Relaxed structures: Al4NSb3

A uniaxial stress strained Al4NSb3 along [110]. Positive strain is tensile. Indices refer to the conventional cell of the ordered crystal (I-42m). The atoms and the rest of the lattice relaxed, so that the only stress is the imposed one.

Al4NSb3 (I-42m), relaxed in r2SCAN+SOC (our DFT code):
{"group": "I-42m", "cell": {"a": 5.743, "c": 11.105}, "sites": [["Al", "8i", 0.1936, 0.1936, 0.3955], ["N", "2b", 0, 0, 0.5], ["Sb", "2a", 0, 0, 0], ["Sb", "4d", 0, 0.5, 0.25]]}

Al4NSb3 (I-42m), relaxed in r2SCAN-L (VASP):
{"group": "I-42m", "cell": {"a": 5.736, "c": 11.098}, "sites": [["Al", "8i", 0.1936, 0.1936, 0.3954], ["N", "2b", 0, 0, 0.5], ["Sb", "2a", 0, 0, 0], ["Sb", "4d", 0, 0.5, 0.25]]}

Al4NSb3 (I-42m), relaxed in HSE03+SOC (our DFT code):
{"group": "I-42m", "cell": {"a": 5.738, "c": 11.079}, "sites": [["Al", "8i", 0.1932, 0.1932, 0.3956], ["N", "2b", 0, 0, 0.5], ["Sb", "2a", 0, 0, 0], ["Sb", "4d", 0, 0.5, 0.25]]}

Al4NSb3 (I-42m), +1.5% uniaxial strain along [110], relaxed in r2SCAN (our DFT code):
{"group": "Fmm2", "cell": {"a": 8.125, "b": 8.246, "c": 11.012}, "sites": [["Al", "8c", 0, 0.1929, 0.6038], ["Al", "8d", 0.1943, 0, 0.3951], ["N", "4a", 0, 0, 0.5], ["Sb", "4a", 0, 0, 0.0014], ["Sb", "8b", 0.25, 0.25, 0.2504]]}

Al4NSb3 (I-42m), +1.5% uniaxial strain along [110], relaxed in PBEsol (our DFT code):
{"group": "Fmm2", "cell": {"a": 8.122, "b": 8.24, "c": 10.908}, "sites": [["Al", "8c", 0, 0.1927, 0.6034], ["Al", "8d", 0.194, 0, 0.3954], ["N", "4a", 0, 0, 0.5], ["Sb", "4a", 0, 0, 0.0016], ["Sb", "8b", 0.25, 0.25, 0.2504]]}

Al4NSb3 (I-42m), +1.5% uniaxial strain along [110], relaxed in r2SCAN+SOC (our DFT code):
{"group": "Fmm2", "cell": {"a": 8.123, "b": 8.244, "c": 11.014}, "sites": [["Al", "8c", 0, 0.193, 0.6038], ["Al", "8d", 0.1943, 0, 0.3951], ["N", "4a", 0, 0, 0.5], ["Sb", "4a", 0, 0, 0.0014], ["Sb", "8b", 0.25, 0.25, 0.2504]]}

Al4NSb3 (I-42m), +1.5% uniaxial strain along [110], relaxed in r2SCAN-L (VASP):
{"group": "Fmm2", "cell": {"a": 8.112, "b": 8.233, "c": 11.004}, "sites": [["Al", "8c", 0, 0.193, 0.6039], ["Al", "8d", 0.1943, 0, 0.395], ["N", "4a", 0, 0, 0.5], ["Sb", "4a", 0, 0, 0.0015], ["Sb", "8b", 0.25, 0.25, 0.2504]]}

Al4NSb3 (I-42m), +1.5% uniaxial strain along [110], relaxed in HSE06 (our DFT code):
{"group": "Fmm2", "cell": {"a": 8.107, "b": 8.228, "c": 10.979}, "sites": [["Al", "8c", 0, 0.1927, 0.6037], ["Al", "8d", 0.194, 0, 0.3951], ["N", "4a", 0, 0, 0.5], ["Sb", "4a", 0, 0, 0.0014], ["Sb", "8b", 0.25, 0.25, 0.2504]]}

Al4NSb3 (I-42m), +1.5% uniaxial strain along [110], relaxed in HSE03+SOC (our DFT code):
{"group": "Fmm2", "cell": {"a": 8.116, "b": 8.237, "c": 10.984}, "sites": [["Al", "8c", 0, 0.1925, 0.6037], ["Al", "8d", 0.1939, 0, 0.3952], ["N", "4a", 0, 0, 0.5], ["Sb", "4a", 0, 0, 0.0015], ["Sb", "8b", 0.25, 0.25, 0.2504]]}

Al4NSb3 (I-42m), +3% uniaxial strain along [110], relaxed in r2SCAN (our DFT code):
{"group": "Fmm2", "cell": {"a": 8.127, "b": 8.367, "c": 10.916}, "sites": [["Al", "8c", 0, 0.1922, 0.6031], ["Al", "8d", 0.1949, 0, 0.3947], ["N", "4a", 0, 0, 0.5], ["Sb", "4a", 0, 0, 0.0028], ["Sb", "8b", 0.25, 0.25, 0.2508]]}

Al4NSb3 (I-42m), +3% uniaxial strain along [110], relaxed in PBEsol (our DFT code):
{"group": "Fmm2", "cell": {"a": 8.126, "b": 8.362, "c": 10.794}, "sites": [["Al", "8c", 0, 0.1921, 0.6024], ["Al", "8d", 0.1948, 0, 0.3951], ["N", "4a", 0, 0, 0.4999], ["Sb", "4a", 0, 0, 0.0035], ["Sb", "8b", 0.25, 0.25, 0.2508]]}

Al4NSb3 (I-42m), +3% uniaxial strain along [110], relaxed in r2SCAN+SOC (our DFT code):
{"group": "Fmm2", "cell": {"a": 8.125, "b": 8.366, "c": 10.918}, "sites": [["Al", "8c", 0, 0.1923, 0.6031], ["Al", "8d", 0.1949, 0, 0.3947], ["N", "4a", 0, 0, 0.5], ["Sb", "4a", 0, 0, 0.0028], ["Sb", "8b", 0.25, 0.25, 0.2508]]}

Al4NSb3 (I-42m), +3% uniaxial strain along [110], relaxed in r2SCAN-L (VASP):
{"group": "Fmm2", "cell": {"a": 8.113, "b": 8.355, "c": 10.907}, "sites": [["Al", "8c", 0, 0.1924, 0.6031], ["Al", "8d", 0.1951, 0, 0.3947], ["N", "4a", 0, 0, 0.5], ["Sb", "4a", 0, 0, 0.0029], ["Sb", "8b", 0.25, 0.25, 0.2508]]}

Al4NSb3 (I-42m), +3% uniaxial strain along [110], relaxed in HSE06 (our DFT code):
{"group": "Fmm2", "cell": {"a": 8.109, "b": 8.349, "c": 10.879}, "sites": [["Al", "8c", 0, 0.192, 0.603], ["Al", "8d", 0.1947, 0, 0.3947], ["N", "4a", 0, 0, 0.5], ["Sb", "4a", 0, 0, 0.0029], ["Sb", "8b", 0.25, 0.25, 0.2508]]}

Al4NSb3 (I-42m), +3% uniaxial strain along [110], relaxed in HSE03+SOC (our DFT code):
{"group": "Fmm2", "cell": {"a": 8.118, "b": 8.358, "c": 10.884}, "sites": [["Al", "8c", 0, 0.1919, 0.6029], ["Al", "8d", 0.1945, 0, 0.3948], ["N", "4a", 0, 0, 0.5], ["Sb", "4a", 0, 0, 0.003], ["Sb", "8b", 0.25, 0.25, 0.2508]]}

Al4NSb3 (I-42m), +4.5% uniaxial strain along [110], relaxed in r2SCAN (our DFT code):
{"group": "Fmm2", "cell": {"a": 8.129, "b": 8.489, "c": 10.815}, "sites": [["Al", "8c", 0, 0.1915, 0.6024], ["Al", "8d", 0.1956, 0, 0.3944], ["N", "4a", 0, 0, 0.5], ["Sb", "4a", 0, 0, 0.0042], ["Sb", "8b", 0.25, 0.25, 0.2512]]}

Al4NSb3 (I-42m), +4.5% uniaxial strain along [110], relaxed in PBEsol (our DFT code):
{"group": "Fmm2", "cell": {"a": 8.134, "b": 8.484, "c": 10.668}, "sites": [["Al", "8c", 0, 0.1914, 0.6014], ["Al", "8d", 0.1955, 0, 0.3948], ["N", "4a", 0, 0, 0.4999], ["Sb", "4a", 0, 0, 0.0055], ["Sb", "8b", 0.25, 0.25, 0.2512]]}

Al4NSb3 (I-42m), +4.5% uniaxial strain along [110], relaxed in r2SCAN+SOC (our DFT code):
{"group": "Fmm2", "cell": {"a": 8.128, "b": 8.488, "c": 10.816}, "sites": [["Al", "8c", 0, 0.1915, 0.6023], ["Al", "8d", 0.1956, 0, 0.3944], ["N", "4a", 0, 0, 0.5], ["Sb", "4a", 0, 0, 0.0042], ["Sb", "8b", 0.25, 0.25, 0.2512]]}

Al4NSb3 (I-42m), +4.5% uniaxial strain along [110], relaxed in r2SCAN-L (VASP):
{"group": "Fmm2", "cell": {"a": 8.115, "b": 8.477, "c": 10.805}, "sites": [["Al", "8c", 0, 0.1917, 0.6023], ["Al", "8d", 0.1958, 0, 0.3943], ["N", "4a", 0, 0, 0.4999], ["Sb", "4a", 0, 0, 0.0044], ["Sb", "8b", 0.25, 0.25, 0.2512]]}

Al4NSb3 (I-42m), +4.5% uniaxial strain along [110], relaxed in HSE06 (our DFT code):
{"group": "Fmm2", "cell": {"a": 8.111, "b": 8.471, "c": 10.775}, "sites": [["Al", "8c", 0, 0.1913, 0.6023], ["Al", "8d", 0.1953, 0, 0.3944], ["N", "4a", 0, 0, 0.5], ["Sb", "4a", 0, 0, 0.0044], ["Sb", "8b", 0.25, 0.25, 0.2512]]}

Al4NSb3 (I-42m), +4.5% uniaxial strain along [110], relaxed in HSE03+SOC (our DFT code):
{"group": "Fmm2", "cell": {"a": 8.121, "b": 8.48, "c": 10.778}, "sites": [["Al", "8c", 0, 0.1911, 0.6022], ["Al", "8d", 0.1952, 0, 0.3944], ["N", "4a", 0, 0, 0.4999], ["Sb", "4a", 0, 0, 0.0046], ["Sb", "8b", 0.25, 0.25, 0.2512]]}

Al4NSb3 (I-42m), +4.5% uniaxial strain along [110], relaxed in LDA (CP2K):
{"group": "Fmm2", "cell": {"a": 8.056, "b": 8.407, "c": 10.622}, "sites": [["Al", "8c", 0, 0.1916, 0.6023], ["Al", "8d", 0.1956, 0, 0.3942], ["N", "4a", 0, 0, 0.4999], ["Sb", "4a", 0, 0, 0.005], ["Sb", "8b", 0.25, 0.25, 0.2511]]}

Al4NSb3 (I-42m), +4.5% uniaxial strain along [110], other dimensions held, relaxed in r2SCAN (our DFT code):
{"group": "Fmm2", "cell": {"a": 8.124, "b": 8.489, "c": 11.104}, "sites": [["Al", "8c", 0, 0.191, 0.603], ["Al", "8d", 0.1952, 0, 0.3941], ["N", "4a", 0, 0, 0.4999], ["Sb", "4a", 0, 0, 0.0038], ["Sb", "8b", 0.25, 0.25, 0.251]]}

Al4NSb3 (I-42m), +4.5% uniaxial strain along [110], other dimensions held, relaxed in PBEsol (our DFT code):
{"group": "Fmm2", "cell": {"a": 8.118, "b": 8.484, "c": 11.015}, "sites": [["Al", "8c", 0, 0.1907, 0.6023], ["Al", "8d", 0.1949, 0, 0.3943], ["N", "4a", 0, 0, 0.4999], ["Sb", "4a", 0, 0, 0.0048], ["Sb", "8b", 0.25, 0.25, 0.2511]]}

Al4NSb3 (I-42m), +4.5% uniaxial strain along [110], other dimensions held, relaxed in r2SCAN+SOC (our DFT code):
{"group": "Fmm2", "cell": {"a": 8.122, "b": 8.488, "c": 11.106}, "sites": [["Al", "8c", 0, 0.191, 0.6029], ["Al", "8d", 0.1952, 0, 0.3941], ["N", "4a", 0, 0, 0.4999], ["Sb", "4a", 0, 0, 0.0038], ["Sb", "8b", 0.25, 0.25, 0.2511]]}

Al4NSb3 (I-42m), +4.5% uniaxial strain along [110], other dimensions held, relaxed in r2SCAN-L (VASP):
{"group": "Fmm2", "cell": {"a": 8.112, "b": 8.477, "c": 11.098}, "sites": [["Al", "8c", 0, 0.1911, 0.6029], ["Al", "8d", 0.1955, 0, 0.3941], ["N", "4a", 0, 0, 0.4999], ["Sb", "4a", 0, 0, 0.004], ["Sb", "8b", 0.25, 0.25, 0.2511]]}

Al4NSb3 (I-42m), +4.5% uniaxial strain along [110], other dimensions held, relaxed in HSE06 (our DFT code):
{"group": "Fmm2", "cell": {"a": 8.106, "b": 8.471, "c": 11.073}, "sites": [["Al", "8c", 0, 0.1908, 0.6029], ["Al", "8d", 0.1949, 0, 0.3941], ["N", "4a", 0, 0, 0.4999], ["Sb", "4a", 0, 0, 0.0039], ["Sb", "8b", 0.25, 0.25, 0.2511]]}

Al4NSb3 (I-42m), +4.5% uniaxial strain along [110], other dimensions held, relaxed in HSE03+SOC (our DFT code):
{"group": "Fmm2", "cell": {"a": 8.115, "b": 8.48, "c": 11.079}, "sites": [["Al", "8c", 0, 0.1906, 0.6028], ["Al", "8d", 0.1948, 0, 0.3942], ["N", "4a", 0, 0, 0.4999], ["Sb", "4a", 0, 0, 0.004], ["Sb", "8b", 0.25, 0.25, 0.251]]}
